Relaxed structures: Sr2RuO4

Hydrostatic pressure was applied to Sr2RuO4. The atoms and the lattice relaxed at each pressure.

Sr2RuO4 (I4/mmm), unstable to distortion according to a learned potential, relaxed in r2SCAN (VASP):
{"group": "I4/mmm", "cell": {"a": 3.855, "c": 12.835}, "sites": [["O", "4c", 0, 0.5, 0], ["O", "4e", 0, 0, 0.1622], ["Ru", "2a", 0, 0, 0], ["Sr", "4e", 0, 0, 0.3527]]}

Sr2RuO4 (I4/mmm), unstable to distortion according to a learned potential, relaxed in MS1 (VASP):
{"group": "I4/mmm", "cell": {"a": 3.869, "c": 12.909}, "sites": [["O", "4c", 0, 0.5, 0], ["O", "4e", 0, 0, 0.1621], ["Ru", "2a", 0, 0, 0], ["Sr", "4e", 0, 0, 0.3524]]}

Sr2RuO4 (I4/mmm), unstable to distortion according to a learned potential, relaxed in AM05 (SIESTA):
{"group": "I4/mmm", "cell": {"a": 3.844, "c": 12.767}, "sites": [["O", "4c", 0, 0.5, 0], ["O", "4e", 0, 0, 0.162], ["Ru", "2a", 0, 0, 0], ["Sr", "4e", 0, 0, 0.3527]]}

Sr2RuO4 (I4/mmm), at 5 GPa, relaxed in r2SCAN (VASP):
{"group": "I4/mmm", "cell": {"a": 3.819, "c": 12.675}, "sites": [["O", "4c", 0, 0.5, 0], ["O", "4e", 0, 0, 0.1631], ["Ru", "2a", 0, 0, 0], ["Sr", "4e", 0, 0, 0.3525]]}

Sr2RuO4 (I4/mmm), at 5 GPa, relaxed in PBEsol (VASP):
{"group": "I4/mmm", "cell": {"a": 3.797, "c": 12.57}, "sites": [["O", "4c", 0, 0.5, 0], ["O", "4e", 0, 0, 0.1634], ["Ru", "2a", 0, 0, 0], ["Sr", "4e", 0, 0, 0.3524]]}

Sr2RuO4 (I4/mmm), at 5 GPa, relaxed in MS1 (VASP):
{"group": "I4/mmm", "cell": {"a": 3.832, "c": 12.728}, "sites": [["O", "4c", 0, 0.5, 0], ["O", "4e", 0, 0, 0.1631], ["Ru", "2a", 0, 0, 0], ["Sr", "4e", 0, 0, 0.3522]]}

Sr2RuO4 (I4/mmm), at 5 GPa, relaxed in AM05 (SIESTA):
{"group": "I4/mmm", "cell": {"a": 3.809, "c": 12.607}, "sites": [["O", "4c", 0, 0.5, 0], ["O", "4e", 0, 0, 0.1629], ["Ru", "2a", 0, 0, 0], ["Sr", "4e", 0, 0, 0.3524]]}

Sr2RuO4 (I4/mmm), at 10 GPa, relaxed in r2SCAN (VASP):
{"group": "I4/mmm", "cell": {"a": 3.787, "c": 12.539}, "sites": [["O", "4c", 0, 0.5, 0], ["O", "4e", 0, 0, 0.1638], ["Ru", "2a", 0, 0, 0], ["Sr", "4e", 0, 0, 0.3524]]}

Sr2RuO4 (I4/mmm), at 10 GPa, relaxed in PBEsol (VASP):
{"group": "I4/mmm", "cell": {"a": 3.766, "c": 12.436}, "sites": [["O", "4c", 0, 0.5, 0], ["O", "4e", 0, 0, 0.1641], ["Ru", "2a", 0, 0, 0], ["Sr", "4e", 0, 0, 0.3524]]}

Sr2RuO4 (I4/mmm), at 10 GPa, relaxed in MS1 (VASP):
{"group": "I4/mmm", "cell": {"a": 3.8, "c": 12.581}, "sites": [["O", "4c", 0, 0.5, 0], ["O", "4e", 0, 0, 0.1638], ["Ru", "2a", 0, 0, 0], ["Sr", "4e", 0, 0, 0.3521]]}

Sr2RuO4 (I4/mmm), at 10 GPa, relaxed in AM05 (SIESTA):
{"group": "I4/mmm", "cell": {"a": 3.778, "c": 12.468}, "sites": [["O", "4c", 0, 0.5, 0], ["O", "4e", 0, 0, 0.1636], ["Ru", "2a", 0, 0, 0], ["Sr", "4e", 0, 0, 0.3523]]}

Sr2RuO4 (I4/mmm), at 15 GPa, relaxed in r2SCAN (VASP):
{"group": "I4/mmm", "cell": {"a": 3.759, "c": 12.42}, "sites": [["O", "4c", 0, 0.5, 0], ["O", "4e", 0, 0, 0.1644], ["Ru", "2a", 0, 0, 0], ["Sr", "4e", 0, 0, 0.3525]]}

Sr2RuO4 (I4/mmm), at 15 GPa, relaxed in PBEsol (VASP):
{"group": "I4/mmm", "cell": {"a": 3.738, "c": 12.318}, "sites": [["O", "4c", 0, 0.5, 0], ["O", "4e", 0, 0, 0.1647], ["Ru", "2a", 0, 0, 0], ["Sr", "4e", 0, 0, 0.3524]]}

Sr2RuO4 (I4/mmm), at 15 GPa, relaxed in MS1 (VASP):
{"group": "I4/mmm", "cell": {"a": 3.771, "c": 12.457}, "sites": [["O", "4c", 0, 0.5, 0], ["O", "4e", 0, 0, 0.1645], ["Ru", "2a", 0, 0, 0], ["Sr", "4e", 0, 0, 0.3522]]}

Sr2RuO4 (I4/mmm), at 15 GPa, relaxed in AM05 (SIESTA):
{"group": "I4/mmm", "cell": {"a": 3.75, "c": 12.349}, "sites": [["O", "4c", 0, 0.5, 0], ["O", "4e", 0, 0, 0.1643], ["Ru", "2a", 0, 0, 0], ["Sr", "4e", 0, 0, 0.3523]]}
